InPO4 (P6222)

InPO4 was derived from AlPO4 (P6222) by replacing Al by In.

Method
HSE06: hybrid DFT (VASP), gave the structure
G0W0@HSE06: many-body GW (VASP), at the HSE06 geometry

Computing times, on virtual CPUs of a shared Intel Xeon server
Method | k-points | One run
HSE06 (VASP) | 3×3×2 | 12 min on 16 CPUs
r2SCAN (VASP) | 4×4×2 | 4 min on 2 CPUs
LAK (VASP) | 4×4×2 | 9.4 min on 2 CPUs
TASK (VASP) | 4×4×2 | 5.6 min on 1 CPU
DD-RSH-CAM (VASP) | 3×3×1 | 5.1 min on 6 CPUs
G0W0@HSE06 (VASP) | 3×3×1 | 41 min on 16 CPUs
evGW@r2SCAN (VASP) | 3×3×1 | 72 min on 16 CPUs
One run is the wall time to compute the 18-atom cell from scratch, at fixed geometry with those k-points, plus any analysis of its bands, orbitals and charges, which differs between methods. One run of DD-RSH-CAM (VASP) leaves out the run for its permittivity. Semilocal runs correct the energies, forces and stresses of HSE06 (VASP) for a coarse k-mesh, and a single run's time leaves them out.

A machine-learned potential finds that this structure, once disturbed, distorts and gains at least 44 meV per atom. The G0W0@HSE06 gap is rough, as its basis and k-mesh aren't fully converged. The formation energy's elemental references include orthorhombic P. The HSE06 k-mesh is coarse, which can put its gap about 0.05 eV off.

Structure
The crystal is hexagonal (P6222). Its primitive cell in extended XYZ format, in Å:
18
Lattice="5.505 0 0 -2.7525 4.7675 0 0 0 12.4248" pbc="T T T"
O -0.181 2.017 2.937
O 3.668 0.852 7.079
O 1.096 3.603 11.221
O 2.933 2.751 2.937
O -0.916 3.916 7.079
O 1.656 1.165 11.221
O 0.916 3.916 5.346
O 3.849 1.165 1.204
O 0.181 2.017 9.487
O 1.837 0.852 5.346
O -1.096 3.603 1.204
O 2.572 2.751 9.487
In 2.753 0 0
In 1.376 2.384 4.142
In -1.376 2.384 8.283
P 2.753 0 6.212
P 1.376 2.384 10.354
P -1.376 2.384 2.071

Stability
At 0 K, PBEsol in the program VASP finds it unstable, with imaginary vibration at the zone centre (down to 100i cm⁻¹).

Properties
Property | HSE06 | G0W0@HSE06
Band gap (eV) | 5.04 | 6.79
Formation energy (eV/atom) | −2.085 | n/a
Volume per atom (Å³) | 18.12 | n/a
Harmonic-mean electron mass (m_e) | 0.500 | n/a

In HSE06 the gap is indirect; the valence edge is mainly O p; the conduction edge is mainly In s and O s. evGW@r2SCAN tends to overestimate gaps. The self-consistent evGW@r2SCAN in the program VASP gives a band gap of 7.24 eV. Local-orbital WC in the program SIESTA disagrees on the band gap, giving 2.92 eV. PBEsol in the program VASP disagrees on the band gap, giving 3.11 eV.

Experiment
A sample of this composition has been made, with a cell that fits Cmcm (quoted by Aviles-Coronado et al., 2026).